Crystal record: Cr5Tl7O12 (C2/m)

The starting structure is that of Li7Co5O12 (C2/m), with Co replaced by Cr, and Li replaced by Tl.

Method
VASP relaxed the atoms and the lattice in PBE+U, with PBE PAW potentials (O, Cr_pv, Tl_d), a 520 eV cutoff, Gaussian smearing of 0.05 eV, U = 3.7 eV on Cr d and 5×5×2 k-points along the computed cell's own vectors. r2SCAN was run once at that geometry, with no U, from the same starting spins. Its potential for Cr has the 3p shell in the core. The spins are collinear and spin–orbit coupling is left out, so no moment has an orbital part. An atom's moment is the part within a sphere round it, so the atoms' moments needn't add up to the cell's. In a test, such moments on V to Ni lay typically 0.2 to 0.4 μB from measured ordered moments. In a test, a search of spin orders like the one below ended with antiparallel spins for three in four known antiferromagnets, and with parallel ones for seven in eight ferromagnets.

Computing times, on virtual CPUs of a shared server
Method | k-points | Work | Runs | Total CPU time
PBE+U (VASP) | 5×5×2 | 1 cell of 24 atoms, relaxed | 5 | 5.4 h
r2SCAN (VASP) | 5×5×2 | 1 cell of 24 atoms, fixed geometry | 1 | 2.8 h
A total includes any relaxation, mostly from another method's geometry, and further runs for band edges, spin states, other properties or references, whose cells and meshes can differ.

The atoms moved far, or the cell changed much in shape, as it relaxed. So its bonds may not be those of the starting structure. The PBE+U formation energy is against the pure elements, each relaxed by the same method but with no U on Cr. It includes the fitted corrections of Wang et al. (2021) that the Materials Project uses: −0.687 eV for each O and −1.999 eV for each Cr. In a test on known compounds, such values lay typically 0.05 eV per atom from measured enthalpies, and over 0.18 in one case of ten. It doesn't show whether the crystal is stable against other compounds.

Results
Property | Method and value
Net spin moment of the 24-atom cell | PBE+U gives 15.00 μB, r2SCAN gives 15.00 μB
Formation energy | PBE+U gives −1.588 eV/atom
Volume | PBE+U gives 16.20 Å³ per atom

In PBE+U the state given has parallel spins, and a gap at the computed k-points. Its spins started with sizes of 4 μB on Cr. The crystal was first relaxed from a start with parallel spins, and two other patterns of signs were then tried at that geometry. The first state is the one given. The nearest other had antiparallel spins that don't cancel, with a net moment of 3.00 μB for this cell, and lay 14 meV per atom of Cr above it. An order that wasn't tried may lie lower. The relaxation kept the symmetry of the atoms and their starting spins. Any distortions of under 0.02 Å were then averaged out.

Structure
The crystal is monoclinic (C2/m). Its 24-atom cell in fractional coordinates:
a, b, c = 5.405, 5.405, 15.343 Å; α, β, γ = 93.49°, 93.49°, 119.08°
O 0.4717 0.8117 0.4336
O 0.6569 0.0131 0.0728
O 0.4002 0.4002 0.073
O 0.9869 0.3431 0.9272
O 0.1883 0.5283 0.5664
O 0.5998 0.5998 0.927
O 0.8483 0.8483 0.5657
O 0.3431 0.9869 0.9272
O 0.5283 0.1883 0.5664
O 0.1517 0.1517 0.4343
O 0.8117 0.4717 0.4336
O 0.0131 0.6569 0.0728
Cr 0.3315 0.6685 0
Cr 0.5 0.5 0.5
Cr 0.8346 0.1654 0.5
Cr 0.6685 0.3315 0
Cr 0.1654 0.8346 0.5
Tl 0.2697 0.2697 0.8179
Tl 0.5688 0.9055 0.696
Tl 0.4312 0.0945 0.304
Tl 0.7303 0.7303 0.1821
Tl 0.0945 0.4312 0.304
Tl 0.9055 0.5688 0.696
Tl 0 0 0

Spin moments in μB, in the same order of atoms:
PBE+U: −0.05 −0.03 −0.05 −0.03 −0.05 −0.05 −0.04 −0.03 −0.05 −0.04 −0.05 −0.03 2.96 3.01 3.01 2.96 3.01 0.00 0.00 0.00 0.00 0.00 0.00 0.04
r2SCAN: −0.02 −0.01 −0.03 −0.01 −0.02 −0.03 0.00 −0.01 −0.02 0.00 −0.02 −0.01 2.89 2.95 2.95 2.89 2.95 0.00 0.00 0.00 0.00 0.00 0.00 0.05